Relaxed structures: AgAl5

Films of AgAl5 with (100) faces were cut to different thicknesses. Each has the bulk's composition, and bare surfaces. Indices refer to the conventional cell of the ordered crystal (C2/m). On the cubic axes of the simpler crystal in which Al and Ag aren't told apart, (100) is of the type {111}. The in-plane lattice was held at the bulk's, and all atoms relaxed.

AgAl5 (C2/m), relaxed in r2SCAN (VASP):
{"group": "C2/m", "cell": {"a": 14.691, "b": 2.865, "c": 4.874, "beta": 109.01}, "sites": [["Ag", "2a", 0, 0, 0], ["Al", "2d", 0, 0.5, 0.5], ["Al", "4i", 0.1674, 0.5, 0.9979], ["Al", "4i", 0.1689, 0, 0.5033]]}

AgAl5 (C2/m), relaxed in PBEsol (GPAW):
{"group": "C2/m", "cell": {"a": 14.692, "b": 2.879, "c": 4.887, "beta": 108.89}, "sites": [["Ag", "2a", 0, 0, 0], ["Al", "2d", 0, 0.5, 0.5], ["Al", "4i", 0.1665, 0.5, 0.9981], ["Al", "4i", 0.1687, 0, 0.5035]]}

The (100) surface of AgAl5 (C2/m), 7.0 Å film, relaxed in r2SCAN (VASP):
6
Lattice="2.8657 0 0 0 4.8739 0 0 0 17.7216" pbc="T T F"
Al 1.433 0.707 6.507
Al 0 3.142 6.482
Ag 1.433 2.343 8.861
Al 0 4.78 8.861
Al 0 1.544 11.24
Al 1.433 3.98 11.214

The (100) surface of AgAl5 (C2/m), 7.0 Å film, relaxed in PBEsol (GPAW):
6
Lattice="2.8796 0 0 0 4.8856 0 0 0 17.7216" pbc="T T F"
Al 1.44 0.705 6.498
Al 0 3.142 6.487
Ag 1.44 2.349 8.861
Al 0 4.792 8.861
Al 0 1.556 11.235
Al 1.44 3.993 11.224

The (100) surface of AgAl5 (C2/m), 14.0 Å film, relaxed in r2SCAN (VASP):
12
Lattice="2.8657 0 0 0 4.8739 0 0 0 24.7241" pbc="T T F"
Al 1.433 0.657 6.492
Al 0 3.081 6.485
Ag 1.433 2.288 8.9
Al 0 4.719 8.857
Al 0 1.467 11.201
Al 1.433 3.927 11.203
Al 1.433 0.689 13.523
Al 0 3.103 13.521
Ag 0 4.742 15.824
Al 1.433 2.311 15.867
Al 0 1.499 18.232
Al 1.433 3.949 18.239

The (100) surface of AgAl5 (C2/m), 14.0 Å film, relaxed in PBEsol (GPAW):
12
Lattice="2.8796 0 0 0 4.8856 0 0 0 24.7241" pbc="T T F"
Al 1.44 0.641 6.472
Al 0 3.063 6.485
Al 0 4.726 8.85
Ag 1.44 2.29 8.891
Al 0 1.47 11.187
Al 1.44 3.933 11.198
Al 1.44 0.691 13.537
Al 0 3.114 13.526
Ag 0 4.757 15.833
Al 1.44 2.321 15.874
Al 1.44 3.983 18.239
Al 0 1.52 18.252

The (100) surface of AgAl5 (C2/m), 21.0 Å film, relaxed in r2SCAN (VASP):
18
Lattice="2.8657 0 0 0 4.8739 0 0 0 31.7267" pbc="T T F"
Al 1.433 0.657 6.484
Al 0 3.078 6.469
Al 0 4.703 8.845
Ag 1.433 2.27 8.886
Al 0 1.437 11.189
Al 1.433 3.891 11.19
Al 1.433 0.66 13.513
Al 0 3.066 13.499
Al 1.433 2.25 15.863
Ag 0 4.687 15.863
Al 0 1.434 18.227
Al 1.433 3.839 18.213
Al 1.433 0.609 20.536
Al 0 3.063 20.537
Ag 1.433 2.229 22.84
Al 0 4.671 22.881
Al 1.433 3.842 25.242
Al 0 1.422 25.258

The (100) surface of AgAl5 (C2/m), 21.0 Å film, relaxed in PBEsol (GPAW):
18
Lattice="2.8796 0 0 0 4.8856 0 0 0 31.7267" pbc="T T F"
Al 1.44 0.646 6.485
Al 0 3.063 6.488
Al 0 4.72 8.849
Ag 1.44 2.284 8.899
Al 0 1.445 11.181
Al 1.44 3.905 11.194
Al 1.44 0.659 13.53
Al 0 3.073 13.504
Al 1.44 2.255 15.863
Ag 0 4.698 15.863
Al 0 1.437 18.222
Al 1.44 3.852 18.197
Al 1.44 0.605 20.533
Al 0 3.065 20.545
Ag 1.44 2.226 22.828
Al 0 4.675 22.878
Al 0 1.447 25.239
Al 1.44 3.864 25.242
